Crystal record: PtAgIn4 (P4/mmm)

PtAgIn4 was built from PtCuAl4 (P4/mmm; itself made from Al2Cu by substitution) by replacing Cu by Ag, then replacing Al by In.

How was it computed?
Structure relaxed by PBE in the program Quantum ESPRESSO. Relaxed separately: the machine-learned potential PET-OMat-S.

Computing times, on virtual CPUs of a shared server
Method | k-points | One run
PBE (Quantum ESPRESSO) | 8×8×6 | 1.8 min on 8 CPUs
r2SCAN+rVV10 (VASP) | 8×8×6 | not given
PET-OMat-S | n/a | under 1 s on 1 CPU
One run is the wall time to compute the 6-atom cell from scratch, at fixed geometry with those k-points, plus any analysis of its bands, orbitals and charges, which differs between methods.

A machine-learned potential finds that this structure, once disturbed, distorts and gains at least 125 meV per atom. The density of states is a broadened average over interpolated bands, and can be 20% or more from the value at the Fermi level itself.

Where are the atoms?
data_PtAgIn4
_symmetry_space_group_name_H-M 'P4/mmm'
_symmetry_Int_Tables_number 123
_cell_length_a 4.654
_cell_length_b 4.654
_cell_length_c 6.747
_cell_angle_alpha 90
_cell_angle_beta 90
_cell_angle_gamma 90
loop_
_atom_site_label
_atom_site_fract_x
_atom_site_fract_y
_atom_site_fract_z
In1 0 0.5 0.2614
Ag1 0 0 0
Pt1 0 0 0.5

What does the calculation predict?
Property | Method and value
Formation energy (eV/atom) | PBE gives −0.101, PET-OMat-S gives −0.103
Volume per atom (Å³) | PBE gives 24.36, PET-OMat-S gives 24.38
Bulk modulus (GPa) | PET-OMat-S gives 55
Density of states at E_F (states/eV per atom) | PBE gives 0.38

It has no band gap in PBE.

What is known of its stability?
At 0 K, PET-OMat-S finds it unstable, with imaginary vibration in a supercell of 48 atoms (down to 33i cm⁻¹).